Computed properties of Sc2CuAgTe4 (Ima2)

This crystal was built from ScAgSe2 (P-421m) by replacing 50% of the Ag by Li in an ordered pattern, then replacing Se by Te, then replacing Li by Cu.

How was it computed?
VASP relaxed the cell in HSE06, with PBE PAW potentials (Sc_sv, Cu, Ag, Te_GW), a 520 eV cutoff, Gaussian smearing of 0.02 eV, 25% exact exchange screened at 0.2 1/Å, and energies, forces and stresses corrected to twice the k-points along each axis by r2SCAN's change. A copy was also relaxed with r2SCAN (VASP) and the machine-learned potential PET-MAD-S 1.6.

Computing times, on virtual CPUs of a shared Intel Xeon server
Method | k-points | One run
HSE06 (VASP) | 2×2×2 | 9 min on 16 CPUs
r2SCAN (VASP) | 4×4×4 | 5.7 min on 16 CPUs
r2SCAN-L (VASP) | 4×4×4 | 29 min on 8 CPUs
r2SCAN0 (VASP) | 2×2×2 | 7.8 min on 16 CPUs
PET-MAD-S 1.6 | n/a | under 1 s on 1 CPU
One run is the wall time to compute the 16-atom cell from scratch, at fixed geometry with those k-points, plus any analysis of its bands, orbitals and charges, which differs between methods. Semilocal runs correct the energies, forces and stresses of HSE06 (VASP) for a coarse k-mesh, and a single run's time leaves them out.

Spin-orbit coupling is left out of the properties listed below, though the crystal holds Te. The HSE06 k-mesh is coarse, which can put its gap about 0.05 eV off.

Where are the atoms?
The crystal is orthorhombic, Ima2 (No. 46), with a = 9.608 Å, b = 9.627 Å, c = 8.988 Å. Its sites are Sc 4b (3/4, 0.247, 0.397), 4b (1/4, 0.248, 0.102); Te 8c (0.550, 0.235, 0.140), 4b (1/4, 0.053, 0.359), 4b (1/4, 0.452, 0.358); Cu 4a (0, 0, 0.993); Ag 4a (0, 0, 0.511).

What does the calculation predict?
Property | Method and value
Band gap (eV) | HSE06 gives 1.11, r2SCAN gives 0.68
Formation energy (eV/atom) | HSE06 gives −0.967, r2SCAN gives −0.907, PET-MAD-S 1.6 gives −0.928
Volume per atom (Å³) | HSE06 gives 25.98, r2SCAN gives 26.06, PET-MAD-S 1.6 gives 26.02
Bulk modulus (GPa) | PET-MAD-S 1.6 gives 52

r2SCAN0 typically makes a semiconductor's gap 0.7 eV too wide. The hybrid r2SCAN0 in the program VASP disagrees on the band gap, giving 1.92 eV. PBEsol in the program VASP disagrees on the band gap, giving 0.36 eV.

What is known of its stability?
At 0 K, PET-MAD-S 1.6 finds no imaginary vibration at the zone centre.